Relaxed structures: CdZnS2

Hydrostatic pressure was applied to CdZnS2. The atoms and the lattice relaxed at each pressure.

CdZnS2 (P-4m2), relaxed in PBEsol (VASP):
{"group": "P-4m2", "cell": {"a": 3.933, "c": 5.656}, "sites": [["Cd", "1c", 0.5, 0.5, 0.5], ["S", "2g", 0, 0.5, 0.7758], ["Zn", "1a", 0, 0, 0]]}

CdZnS2 (P-4m2), at 0.5 GPa, relaxed in PBEsol (VASP):
{"group": "P-4m2", "cell": {"a": 3.922, "c": 5.645}, "sites": [["Cd", "1c", 0.5, 0.5, 0.5], ["S", "2g", 0, 0.5, 0.7759], ["Zn", "1a", 0, 0, 0]]}

CdZnS2 (P-4m2), at 1 GPa, relaxed in PBEsol (VASP):
{"group": "P-4m2", "cell": {"a": 3.913, "c": 5.635}, "sites": [["Cd", "1c", 0.5, 0.5, 0.5], ["S", "2g", 0, 0.5, 0.776], ["Zn", "1a", 0, 0, 0]]}

CdZnS2 (P-4m2), at 2 GPa, relaxed in PBEsol (VASP):
{"group": "P-4m2", "cell": {"a": 3.894, "c": 5.616}, "sites": [["Cd", "1c", 0.5, 0.5, 0.5], ["S", "2g", 0, 0.5, 0.7761], ["Zn", "1a", 0, 0, 0]]}
